Relaxed structures: LaPtAlSi2

Films of LaPtAlSi2 with (100) faces were cut to different thicknesses. Each has the bulk's composition, and bare surfaces. Indices refer to the conventional cell of the ordered crystal (I4mm). The in-plane lattice was held at the bulk's, and all atoms relaxed.

LaPtAlSi2 (I4mm), relaxed in r2SCAN+SOC:
{"group": "I4mm", "cell": {"a": 4.375, "c": 9.943}, "sites": [["Al", "2a", 0, 0, 0.599], ["La", "2a", 0, 0, 0.9995], ["Pt", "2a", 0, 0, 0.3503], ["Si", "4b", 0, 0.5, 0.2425]]}

The (100) surface of LaPtAlSi2 (I4mm), 6.5 Å film, relaxed in r2SCAN:
15
Lattice="9.9415 0 0 0 4.3794 0 0 0 17.3478" pbc="T T F"
Si 2.471 0 6.383
Al 1.05 2.19 6.391
Si 7.444 0 6.513
La 4.89 2.19 6.558
Pt 8.448 2.19 6.68
La 0.053 0 8.674
Pt 3.446 0 8.674
Al 5.897 0 8.674
Si 2.389 2.19 8.674
Si 7.226 2.19 8.674
Pt 8.448 2.19 10.668
Si 7.444 0 10.835
La 4.89 2.19 10.79
Si 2.471 0 10.965
Al 1.05 2.19 10.957

The (100) surface of LaPtAlSi2 (I4mm), 6.5 Å film, relaxed in PBEsol:
15
Lattice="9.8813 0 0 0 4.3476 0 0 0 17.3478" pbc="T T F"
Si 2.47 0 6.402
Al 1.032 2.174 6.396
Si 7.388 0 6.507
La 4.863 2.174 6.589
Pt 8.396 2.174 6.668
La 0.05 0 8.674
Pt 3.427 0 8.674
Al 5.869 0 8.674
Si 2.366 2.174 8.674
Si 7.198 2.174 8.674
Pt 8.396 2.174 10.68
Si 7.388 0 10.841
La 4.863 2.174 10.758
Si 2.47 0 10.946
Al 1.032 2.174 10.952

The (100) surface of LaPtAlSi2 (I4mm), 6.5 Å film, relaxed in r2SCAN+SOC:
15
Lattice="9.9425 0 0 0 4.375 0 0 0 17.3478" pbc="T T F"
Si 2.472 0 6.39
Al 1.038 2.187 6.394
Si 7.445 0 6.5
La 4.901 2.187 6.558
Pt 8.444 2.187 6.675
La 0.042 0 8.674
Pt 3.447 0 8.674
Al 5.903 0 8.674
Si 2.389 2.187 8.674
Si 7.241 2.187 8.674
Pt 8.444 2.187 10.673
Si 7.445 0 10.848
La 4.901 2.187 10.79
Si 2.472 0 10.958
Al 1.038 2.187 10.954

The (100) surface of LaPtAlSi2 (I4mm), 8.7 Å film, relaxed in r2SCAN:
20
Lattice="9.9415 0 0 0 4.3794 0 0 0 19.5217" pbc="T T F"
Si 2.483 0 6.392
Si 7.419 0 6.416
Al 1.047 2.19 6.381
La 4.911 2.19 6.572
Pt 8.45 2.19 6.63
La 0.008 0 8.61
Al 5.932 0 8.635
Pt 3.455 0 8.699
Si 2.379 2.19 8.689
Si 7.336 2.19 8.683
Si 2.366 0 10.839
Si 7.35 0 10.832
Pt 8.426 2.19 10.822
Al 0.962 2.19 10.886
La 4.979 2.19 10.911
Pt 3.479 0 12.892
La 9.882 0 12.95
Al 6.017 0 13.141
Si 2.448 2.19 13.106
Si 7.453 2.19 13.13

The (100) surface of LaPtAlSi2 (I4mm), 8.7 Å film, relaxed in PBEsol:
20
Lattice="9.8813 0 0 0 4.3476 0 0 0 19.5217" pbc="T T F"
Si 2.49 0 6.424
Si 7.358 0 6.441
Al 1.035 2.174 6.387
La 4.885 2.174 6.613
Pt 8.401 2.174 6.624
La 0.007 0 8.62
Pt 3.435 0 8.715
Al 5.893 0 8.653
Si 2.36 2.174 8.676
Si 7.294 2.174 8.678
Si 2.353 0 10.844
Si 7.301 0 10.846
Pt 8.375 2.174 10.806
Al 0.952 2.174 10.868
La 4.948 2.174 10.902
Pt 3.46 0 12.897
La 9.825 0 12.908
Al 5.975 0 13.135
Si 2.417 2.174 13.081
Si 7.431 2.174 13.098

The (100) surface of LaPtAlSi2 (I4mm), 8.7 Å film, relaxed in r2SCAN+SOC:
20
Lattice="9.9425 0 0 0 4.375 0 0 0 19.5217" pbc="T T F"
Si 2.48 0 6.389
Si 7.431 0 6.41
Al 1.037 2.187 6.383
La 4.919 2.187 6.573
Pt 8.444 2.187 6.638
La 0.007 0 8.61
Al 5.931 0 8.635
Pt 3.455 0 8.69
Si 2.381 2.187 8.691
Si 7.339 2.187 8.694
Si 2.368 0 10.828
Si 7.352 0 10.83
Pt 8.427 2.187 10.831
Al 0.959 2.187 10.887
La 4.979 2.187 10.911
Pt 3.473 0 12.884
La 9.89 0 12.949
Al 6.008 0 13.139
Si 2.46 2.187 13.111
Si 7.451 2.187 13.133

The (100) surface of LaPtAlSi2 (I4mm), 10.9 Å film, relaxed in r2SCAN:
25
Lattice="9.9415 0 0 0 4.3794 0 0 0 21.6955" pbc="T T F"
Si 2.492 0 6.376
Al 1.088 2.19 6.393
Si 7.438 0 6.52
La 4.911 2.19 6.599
Pt 8.487 2.19 6.661
La 0.015 0 8.617
Al 5.93 0 8.647
Pt 3.46 0 8.701
Si 2.404 2.19 8.72
Si 7.328 2.19 8.678
Si 2.352 0 10.848
Si 7.341 0 10.848
Al 0.91 2.19 10.848
La 4.932 2.19 10.848
Pt 8.397 2.19 10.848
Pt 3.46 0 12.994
Al 5.93 0 13.049
Si 2.404 2.19 12.975
Si 7.328 2.19 13.017
La 0.015 0 13.078
Pt 8.487 2.19 15.035
La 4.911 2.19 15.096
Si 7.438 0 15.176
Si 2.492 0 15.319
Al 1.088 2.19 15.302

The (100) surface of LaPtAlSi2 (I4mm), 10.9 Å film, relaxed in PBEsol:
25
Lattice="9.8813 0 0 0 4.3476 0 0 0 21.6955" pbc="T T F"
Si 2.497 0 6.414
Al 1.07 2.174 6.408
Si 7.386 0 6.542
La 4.889 2.174 6.644
Pt 8.435 2.174 6.669
La 0.013 0 8.636
Pt 3.439 0 8.718
Al 5.89 0 8.666
Si 2.384 2.174 8.711
Si 7.284 2.174 8.691
Si 2.336 0 10.848
Si 7.301 0 10.848
Al 0.905 2.174 10.848
La 4.898 2.174 10.848
Pt 8.351 2.174 10.848
Pt 3.439 0 12.978
Al 5.89 0 13.03
Si 2.384 2.174 12.984
Si 7.284 2.174 13.004
La 0.013 0 13.059
Pt 8.435 2.174 15.026
La 4.889 2.174 15.051
Si 7.386 0 15.153
Si 2.497 0 15.281
Al 1.07 2.174 15.288

The (100) surface of LaPtAlSi2 (I4mm), 10.9 Å film, relaxed in r2SCAN+SOC:
25
Lattice="9.9425 0 0 0 4.375 0 0 0 21.6955" pbc="T T F"
Si 2.486 0 6.387
Al 1.071 2.187 6.389
Si 7.446 0 6.507
La 4.921 2.187 6.598
Pt 8.479 2.187 6.658
La 0.014 0 8.621
Al 5.93 0 8.646
Pt 3.461 0 8.701
Si 2.403 2.187 8.708
Si 7.334 2.187 8.683
Si 2.359 0 10.848
Si 7.345 0 10.848
Al 0.915 2.187 10.848
La 4.935 2.187 10.848
Pt 8.402 2.187 10.848
Pt 3.461 0 12.995
Al 5.93 0 13.05
Si 2.403 2.187 12.988
Si 7.334 2.187 13.013
La 0.014 0 13.075
Pt 8.479 2.187 15.038
La 4.921 2.187 15.098
Si 7.446 0 15.189
Si 2.486 0 15.308
Al 1.071 2.187 15.306

The (100) surface of LaPtAlSi2 (I4mm), 13.0 Å film, relaxed in r2SCAN:
30
Lattice="9.9415 0 0 0 4.3794 0 0 0 23.8694" pbc="T T F"
Si 2.482 0 6.366
Al 1.07 2.19 6.37
Si 7.453 0 6.452
La 4.91 2.19 6.568
Pt 8.481 2.19 6.641
La 0.025 0 8.619
Al 5.944 0 8.613
Pt 3.474 0 8.674
Si 2.411 2.19 8.688
Si 7.339 2.19 8.674
Si 2.396 0 10.831
Si 7.335 0 10.84
Al 0.947 2.19 10.842
Pt 8.411 2.19 10.843
La 4.937 2.19 10.86
Pt 3.44 0 13.027
Al 5.918 0 13.028
La 9.907 0 13.01
Si 2.365 2.19 13.03
Si 7.367 2.19 13.039
Si 2.368 0 15.196
Si 7.382 0 15.182
Pt 8.445 2.19 15.196
Al 0.973 2.19 15.257
La 4.995 2.19 15.251
Pt 3.51 0 17.228
La 9.881 0 17.302
Si 2.482 2.19 17.418
Al 6.041 0 17.499
Si 7.453 2.19 17.504

The (100) surface of LaPtAlSi2 (I4mm), 13.0 Å film, relaxed in PBEsol:
30
Lattice="9.8813 0 0 0 4.3476 0 0 0 23.8694" pbc="T T F"
Si 2.488 0 6.415
Al 1.057 2.174 6.392
Si 7.396 0 6.485
La 4.887 2.174 6.623
Pt 8.431 2.174 6.654
La 0.024 0 8.642
Al 5.904 0 8.642
Pt 3.453 0 8.706
Si 2.39 2.174 8.685
Si 7.296 2.174 8.688
Si 2.381 0 10.848
Al 0.937 2.174 10.842
Pt 8.364 2.174 10.844
Si 7.293 0 10.852
La 4.906 2.174 10.866
Pt 3.423 0 13.026
Al 5.878 0 13.028
La 9.847 0 13.003
Si 2.353 2.174 13.017
Si 7.321 2.174 13.022
Si 2.356 0 15.182
Si 7.331 0 15.184
Al 0.963 2.174 15.227
La 4.965 2.174 15.227
Pt 8.394 2.174 15.164
Pt 3.49 0 17.215
La 9.828 0 17.246
Si 2.455 2.174 17.384
Al 5.997 0 17.477
Si 7.428 2.174 17.454

The (100) surface of LaPtAlSi2 (I4mm), 13.0 Å film, relaxed in r2SCAN+SOC:
30
Lattice="9.9425 0 0 0 4.375 0 0 0 23.8694" pbc="T T F"
Si 2.478 0 6.372
Si 7.461 0 6.443
Al 1.054 2.187 6.369
La 4.922 2.187 6.569
Pt 8.473 2.187 6.645
La 0.023 0 8.619
Al 5.942 0 8.614
Pt 3.474 0 8.672
Si 2.41 2.187 8.681
Si 7.342 2.187 8.683
Si 2.4 0 10.829
Si 7.34 0 10.836
Al 0.948 2.187 10.841
Pt 8.415 2.187 10.847
La 4.94 2.187 10.86
Pt 3.444 0 13.022
Al 5.92 0 13.028
La 9.912 0 13.01
Si 2.369 2.187 13.034
Si 7.371 2.187 13.04
Si 2.371 0 15.187
Si 7.381 0 15.188
La 4.994 2.187 15.25
Pt 8.445 2.187 15.197
Al 0.971 2.187 15.255
Pt 3.502 0 17.224
La 9.893 0 17.301
Si 2.49 2.187 17.426
Al 6.026 0 17.501
Si 7.449 2.187 17.497
